Relaxed structures: Zr3NbMg2C2

The Nb and Zr atoms of Zr3NbMg2C2 were arranged in different patterns on the sites that they share. All patterns used one cell of 16 atoms with 8 of these sites, and the atoms and the lattice relaxed.

Zr3NbMg2C2 (P3m1), P3m1 order with 17% unlike pairs, relaxed in r2SCAN:
{"group": "P3m1", "cell": {"a": 3.292, "c": 15.606}, "sites": [["C", "1b", "1/3", "2/3", 0.0794], ["C", "1b", "1/3", "2/3", 0.5672], ["Mg", "1a", 0, 0, 0.8226], ["Mg", "1c", "2/3", "1/3", 0.3124], ["Nb", "1a", 0, 0, 0.1505], ["Zr", "1a", 0, 0, 0.4866], ["Zr", "1c", "2/3", "1/3", 0.6477], ["Zr", "1c", "2/3", "1/3", 0.9973]]}

Zr3NbMg2C2 (P3m1), P3m1 order with 17% unlike pairs, relaxed in PBEsol:
{"group": "P3m1", "cell": {"a": 3.263, "c": 15.484}, "sites": [["C", "1c", "2/3", "1/3", 0.0794], ["C", "1c", "2/3", "1/3", 0.5671], ["Mg", "1a", 0, 0, 0.3121], ["Mg", "1b", "1/3", "2/3", 0.8226], ["Nb", "1b", "1/3", "2/3", 0.1506], ["Zr", "1a", 0, 0, 0.6477], ["Zr", "1a", 0, 0, 0.9974], ["Zr", "1b", "1/3", "2/3", 0.4866]]}

Zr3NbMg2C2 (P3m1), P3m1 order with 17% unlike pairs, relaxed in r2SCAN+SOC:
{"group": "P3m1", "cell": {"a": 3.292, "c": 15.608}, "sites": [["C", "1b", "1/3", "2/3", 0.4328], ["C", "1b", "1/3", "2/3", 0.9206], ["Mg", "1a", 0, 0, 0.1774], ["Mg", "1c", "2/3", "1/3", 0.6877], ["Nb", "1a", 0, 0, 0.8495], ["Zr", "1a", 0, 0, 0.5134], ["Zr", "1c", "2/3", "1/3", 0.0027], ["Zr", "1c", "2/3", "1/3", 0.3523]]}

Zr3NbMg2C2 (P-6m2), relaxed in PBEsol:
{"group": "P-6m2", "cell": {"a": 3.258, "c": 30.98}, "sites": [["C", "2i", "2/3", "1/3", 0.1155], ["C", "2i", "2/3", "1/3", 0.3719], ["Mg", "1c", "1/3", "2/3", 0], ["Mg", "1d", "1/3", "2/3", 0.5], ["Mg", "2g", 0, 0, 0.2442], ["Nb", "2g", 0, 0, 0.0796], ["Zr", "2g", 0, 0, 0.4122], ["Zr", "2h", "1/3", "2/3", 0.1567], ["Zr", "2h", "1/3", "2/3", 0.3316]]}

Zr3NbMg2C2 (P-6m2), relaxed in r2SCAN+SOC:
{"group": "P-6m2", "cell": {"a": 3.288, "c": 31.223}, "sites": [["C", "2i", "2/3", "1/3", 0.1156], ["C", "2i", "2/3", "1/3", 0.3718], ["Mg", "1c", "1/3", "2/3", 0], ["Mg", "1d", "1/3", "2/3", 0.5], ["Mg", "2g", 0, 0, 0.2441], ["Nb", "2g", 0, 0, 0.0797], ["Zr", "2g", 0, 0, 0.4121], ["Zr", "2h", "1/3", "2/3", 0.1567], ["Zr", "2h", "1/3", "2/3", 0.3315]]}

Zr3NbMg2C2 (P-3m1), P3m1 order with 0% unlike pairs, relaxed in PBEsol:
{"group": "P-3m1", "cell": {"a": 3.275, "c": 30.919}, "sites": [["C", "1a", 0, 0, 0], ["C", "1b", 0, 0, 0.5], ["C", "2c", 0, 0, 0.2438], ["Mg", "2d", "1/3", "2/3", 0.372], ["Mg", "2d", "1/3", "2/3", 0.8833], ["Nb", "2d", "1/3", "2/3", 0.035], ["Zr", "2d", "1/3", "2/3", 0.2037], ["Zr", "2d", "1/3", "2/3", 0.5402], ["Zr", "2d", "1/3", "2/3", 0.7159]]}

Zr3NbMg2C2 (P-3m1), P3m1 order with 0% unlike pairs, relaxed in r2SCAN+SOC:
{"group": "P-3m1", "cell": {"a": 3.304, "c": 31.202}, "sites": [["C", "1a", 0, 0, 0], ["C", "1b", 0, 0, 0.5], ["C", "2c", 0, 0, 0.2438], ["Mg", "2d", "1/3", "2/3", 0.372], ["Mg", "2d", "1/3", "2/3", 0.8833], ["Nb", "2d", "1/3", "2/3", 0.0347], ["Zr", "2d", "1/3", "2/3", 0.2036], ["Zr", "2d", "1/3", "2/3", 0.5402], ["Zr", "2d", "1/3", "2/3", 0.716]]}
